Computed properties of Sr2B2S5 (P1)

The starting structure is a calculated one from the Alexandria database (agm005567093).

Method
Our DFT code relaxed the cell in r2SCAN, with our DFT code's soft PAW datasets, plane waves to 500 eV, Gaussian smearing of 0.02 eV. That geometry also served for the hybrid HSE06 (our DFT code). A copy was also relaxed with PBEsol (our DFT code) and the machine-learned potential SevenNet-0.

Computing times, on virtual CPUs of a shared Intel Xeon server
Method | k-points | One run
r2SCAN (our DFT code) | 5×5×3 | 2.3 min on 1 CPU
PBEsol (our DFT code) | 5×5×3 | 66 s on 1 CPU
rSCAN (Quantum ESPRESSO) | 5×5×3 | not given
TASK (VASP) | 5×5×3 | not given
DSH (VASP) | 3×3×2 | not given
HSE06 (our DFT code) | 3×3×2 | 87 s on 1 CPU
SevenNet-0 | n/a | under 1 s on 1 CPU
One run is the wall time to compute the 9-atom cell from scratch, at fixed geometry with those k-points, plus any analysis of its bands, orbitals and charges, which differs between methods. One run of DSH (VASP) leaves out the run for its permittivity.

The formation energy's elemental references include the S8 molecule.

Structure
The crystal is triclinic (P1). Its primitive cell in extended XYZ format, in Å:
9
Lattice="5.6569 -0.0444 -0.0741 -2.2887 5.6405 0.0103 -2.1168 -2.4757 7.2839" pbc="T T T"
B -0.66 0.049 4.352
B -1.876 1.359 7.104
S -3.52 3.996 4.528
S -1.158 2.754 0.111
S 0.352 0.611 2.974
S -0.804 1.433 5.587
S 0.632 5.177 0.949
Sr 0.011 0.014 0.008
Sr -0.651 3.498 3.13

Stability
At 0 K, r2SCAN finds no imaginary vibration at the zone centre.

Properties
Property | r2SCAN | HSE06 | PBEsol | SevenNet-0
Band gap (eV) | 3.05 | 3.72 | 2.53 | n/a
Formation energy (eV/atom) | −1.379 | n/a | −1.194 | −1.201
Volume per atom (Å³) | 25.61 | n/a | 24.69 | 26.13
Mean static permittivity | 7.3 | n/a | 7.8 | n/a
Bulk modulus (GPa) | n/a | n/a | 25 | 24
Harmonic-mean electron mass (m_e) | n/a | n/a | 1.637 | n/a

In r2SCAN the gap is nearly direct; the valence edge is mainly S p; the conduction edge is mainly B p and S p. The hybrid DSH in the program VASP disagrees on the band gap, giving 4.84 eV.